Relaxed structures: PdAu

One point defect at a time was put into PdAu: Pd vacancy; H interstitial. The perfect cell has 32 atoms. Its lattice was held, and the atoms relaxed.

A neutral H interstitial in PdAu (R-3m), 32-atom cell, relaxed in r2SCAN (VASP):
{"group": "R3m", "cell": {"a": 11.411, "c": 13.832}, "sites": [["Au", "3a", 0, 0, 0.5015], ["Au", "9b", 0.001, 0.5005, 0.496], ["Au", "9b", 0.0835, 0.1671, 0.1631], ["Au", "9b", 0.1665, 0.0832, 0.8302], ["Au", "18c", 0.0002, 0.2507, 0.4972], ["H", "3a", 0, 0, 0.3493], ["Pd", "3a", 0, 0, 0.9969], ["Pd", "9b", 0.0836, 0.1672, 0.6639], ["Pd", "9b", 0.1674, 0.3348, 0.3303], ["Pd", "9b", 0.1739, 0.0869, 0.3295], ["Pd", "18c", 0.0843, 0.4169, 0.6634]]}

A neutral H interstitial in PdAu (R-3m), 32-atom cell, relaxed in PBEsol (Quantum ESPRESSO):
{"group": "R3m", "cell": {"a": 11.283, "c": 13.724}, "sites": [["Au", "3a", 0, 0, 0.0006], ["Au", "9b", 0.001, 0.5005, 0.9958], ["Au", "9b", 0.0835, 0.167, 0.6633], ["Au", "9b", 0.1664, 0.0832, 0.3301], ["Au", "18c", 0.0002, 0.2507, 0.9971], ["H", "3a", 0, 0, 0.8528], ["Pd", "3a", 0, 0, 0.4969], ["Pd", "9b", 0.0835, 0.167, 0.1637], ["Pd", "9b", 0.1674, 0.3347, 0.8303], ["Pd", "9b", 0.1747, 0.0873, 0.8293], ["Pd", "18c", 0.0846, 0.417, 0.1633]]}
